Relaxed structures: CsTl2NbTe4

In CsTl2NbTe4, a fraction x of the Tl atoms was replaced by In. Every composition used one cell of 8 atoms with 2 of these sites, and the atoms and the lattice relaxed.

CsTl2NbTe4 (I-42m), relaxed in r2SCAN (our DFT code):
{"group": "I-42m", "cell": {"a": 8.382, "c": 9.278}, "sites": [["Cs", "2a", 0, 0, 0], ["Nb", "2b", 0, 0, 0.5], ["Te", "8i", 0.185, 0.185, 0.3453], ["Tl", "4c", 0, 0.5, 0]]}

CsTl2NbTe4 (I-42m), relaxed in AM05 (VASP):
{"group": "I-42m", "cell": {"a": 8.286, "c": 9.289}, "sites": [["Cs", "2a", 0, 0, 0], ["Nb", "2b", 0, 0, 0.5], ["Te", "8i", 0.1865, 0.1865, 0.3478], ["Tl", "4c", 0, 0.5, 0]]}

CsTl2NbTe4 (I-42m), relaxed in mBEEF (VASP):
{"group": "I-42m", "cell": {"a": 8.411, "c": 9.704}, "sites": [["Cs", "2a", 0, 0, 0], ["Nb", "2b", 0, 0, 0.5], ["Te", "8i", 0.1838, 0.1838, 0.3543], ["Tl", "4c", 0, 0.5, 0]]}

CsTlInNbTe4 (I222), relaxed in PBEsol (our DFT code):
{"group": "I222", "cell": {"a": 8.113, "b": 8.2, "c": 8.938}, "sites": [["Cs", "2a", 0, 0, 0], ["In", "2d", 0, 0.5, 0], ["Nb", "2c", 0, 0, 0.5], ["Te", "8k", 0.2, 0.1826, 0.3449], ["Tl", "2b", 0, 0.5, 0.5]]}

CsTlInNbTe4 (I222), relaxed in AM05 (VASP):
{"group": "I222", "cell": {"a": 8.19, "b": 8.287, "c": 9.232}, "sites": [["Cs", "2a", 0, 0, 0], ["In", "2d", 0, 0.5, 0], ["Nb", "2c", 0, 0, 0.5], ["Te", "8k", 0.1973, 0.1808, 0.3498], ["Tl", "2b", 0, 0.5, 0.5]]}

CsTlInNbTe4 (I222), relaxed in mBEEF (VASP):
{"group": "I222", "cell": {"a": 8.279, "b": 8.443, "c": 9.702}, "sites": [["Cs", "2a", 0, 0, 0], ["In", "2d", 0, 0.5, 0], ["Nb", "2c", 0, 0, 0.5], ["Te", "8k", 0.1954, 0.1774, 0.3572], ["Tl", "2b", 0, 0.5, 0.5]]}

CsIn2NbTe4 (I-42m), relaxed in PBEsol (our DFT code):
{"group": "I-42m", "cell": {"a": 8.133, "c": 8.891}, "sites": [["Cs", "2a", 0, 0, 0], ["In", "4c", 0, 0.5, 0], ["Nb", "2b", 0, 0, 0.5], ["Te", "8i", 0.1928, 0.1928, 0.3465]]}
